Relaxed structures: FeGa3

In FeGa3, one Fe atom in 8 was replaced by Cu, Re or Ir. All runs used one cell of 32 atoms, in which the atoms and the lattice relaxed.

Cu substituting for Fe in FeGa3 (P42/mnm), 1 in 8, spin-polarized, relaxed in r2SCAN (doubtful):
{"group": "Imm2", "cell": {"a": 8.833, "b": 13.014, "c": 8.754}, "sites": [["Cu", "2a", 0, 0, 0.161], ["Fe", "2a", 0, 0, 0.8512], ["Fe", "2b", 0, 0.5, 0.1605], ["Fe", "2b", 0, 0.5, 0.8449], ["Fe", "8e", 0.1579, 0.2494, 0.5023], ["Ga", "4c", 0.2399, 0.5, 0.7398], ["Ga", "4c", 0.2492, 0.5, 0.2529], ["Ga", "4d", 0, 0.1303, 0.6565], ["Ga", "4d", 0, 0.1351, 0.3498], ["Ga", "4d", 0, 0.3647, 0.6604], ["Ga", "4d", 0, 0.3687, 0.3482], ["Ga", "8e", 0.1533, 0.1244, 0.9901], ["Ga", "8e", 0.1548, 0.3824, 0.0011], ["Ga", "8e", 0.2442, 0.2472, 0.2484]]}

Cu substituting for Fe in FeGa3 (P42/mnm), 1 in 8, spin-polarized, relaxed in PBEsol (doubtful):
{"group": "Imm2", "cell": {"a": 8.783, "b": 12.895, "c": 8.752}, "sites": [["Cu", "2a", 0, 0, 0.1569], ["Fe", "2a", 0, 0, 0.8514], ["Fe", "2b", 0, 0.5, 0.1583], ["Fe", "2b", 0, 0.5, 0.8474], ["Fe", "8e", 0.1554, 0.2503, 0.5025], ["Ga", "4c", 0.2394, 0.5, 0.7396], ["Ga", "4c", 0.2499, 0.5, 0.2526], ["Ga", "4d", 0, 0.1281, 0.6553], ["Ga", "4d", 0, 0.1315, 0.3512], ["Ga", "4d", 0, 0.3649, 0.6617], ["Ga", "4d", 0, 0.3696, 0.3476], ["Ga", "8e", 0.1543, 0.1236, 0.9905], ["Ga", "8e", 0.1567, 0.382, 0.0017], ["Ga", "8e", 0.2422, 0.2473, 0.2479]]}

Re substituting for Fe in FeGa3 (P42/mnm), 1 in 8, spin-polarized, relaxed in r2SCAN (doubtful):
{"group": "Imm2", "cell": {"a": 8.847, "b": 13.188, "c": 8.778}, "sites": [["Fe", "2a", 0, 0, 0.1573], ["Fe", "2b", 0, 0.5, 0.1556], ["Fe", "2b", 0, 0.5, 0.8411], ["Fe", "8e", 0.1563, 0.2483, 0.4993], ["Ga", "4c", 0.2414, 0.5, 0.2512], ["Ga", "4c", 0.2482, 0.5, 0.7512], ["Ga", "4d", 0, 0.1333, 0.3427], ["Ga", "4d", 0, 0.1336, 0.6512], ["Ga", "4d", 0, 0.366, 0.3437], ["Ga", "4d", 0, 0.3664, 0.654], ["Ga", "8e", 0.1562, 0.3824, 0.9994], ["Ga", "8e", 0.1597, 0.1253, 0.0031], ["Ga", "8e", 0.2498, 0.2499, 0.7492], ["Re", "2a", 0, 0, 0.8538]]}

Re substituting for Fe in FeGa3 (P42/mnm), 1 in 8, spin-polarized, relaxed in PBEsol:
{"group": "Imm2", "cell": {"a": 8.82, "b": 13.077, "c": 8.757}, "sites": [["Fe", "2a", 0, 0, 0.8446], ["Fe", "2b", 0, 0.5, 0.158], ["Fe", "2b", 0, 0.5, 0.847], ["Fe", "8e", 0.1546, 0.2486, 0.5011], ["Ga", "4c", 0.2417, 0.5, 0.7497], ["Ga", "4c", 0.2494, 0, 0.7474], ["Ga", "4d", 0, 0.1321, 0.6578], ["Ga", "4d", 0, 0.1329, 0.3486], ["Ga", "4d", 0, 0.3664, 0.6587], ["Ga", "4d", 0, 0.3678, 0.3455], ["Ga", "8e", 0.1565, 0.3818, 0.0013], ["Ga", "8e", 0.1619, 0.1242, 0.9947], ["Ga", "8e", 0.2485, 0.2492, 0.2504], ["Re", "2a", 0, 0, 0.1452]]}

Ir substituting for Fe in FeGa3 (P42/mnm), 1 in 8, spin-polarized, relaxed in r2SCAN (doubtful):
{"group": "Imm2", "cell": {"a": 8.815, "b": 13.069, "c": 8.804}, "sites": [["Fe", "2a", 0, 0, 0.8405], ["Fe", "2b", 0, 0.5, 0.1583], ["Fe", "2b", 0, 0.5, 0.8457], ["Fe", "8e", 0.1579, 0.2508, 0.5015], ["Ga", "4c", 0.2388, 0.5, 0.7465], ["Ga", "4c", 0.2495, 0, 0.7469], ["Ga", "4d", 0, 0.1334, 0.6575], ["Ga", "4d", 0, 0.1356, 0.3544], ["Ga", "4d", 0, 0.3659, 0.6578], ["Ga", "4d", 0, 0.3689, 0.3474], ["Ga", "8e", 0.1555, 0.3814, 0.0014], ["Ga", "8e", 0.1567, 0.121, 0.9901], ["Ga", "8e", 0.2493, 0.2485, 0.2506], ["Ir", "2a", 0, 0, 0.1605]]}

Ir substituting for Fe in FeGa3 (P42/mnm), 1 in 8, spin-polarized, relaxed in PBEsol:
{"group": "Imm2", "cell": {"a": 8.808, "b": 12.982, "c": 8.766}, "sites": [["Fe", "2a", 0, 0, 0.8424], ["Fe", "2b", 0, 0.5, 0.1566], ["Fe", "2b", 0, 0.5, 0.8471], ["Fe", "8e", 0.1559, 0.2505, 0.5015], ["Ga", "4c", 0.2392, 0.5, 0.7482], ["Ga", "4c", 0.2498, 0, 0.7473], ["Ga", "4d", 0, 0.133, 0.6586], ["Ga", "4d", 0, 0.136, 0.3519], ["Ga", "4d", 0, 0.3667, 0.6588], ["Ga", "4d", 0, 0.37, 0.3464], ["Ga", "8e", 0.1552, 0.3806, 0.0021], ["Ga", "8e", 0.1578, 0.1215, 0.9902], ["Ga", "8e", 0.2476, 0.2481, 0.2497], ["Ir", "2a", 0, 0, 0.1581]]}
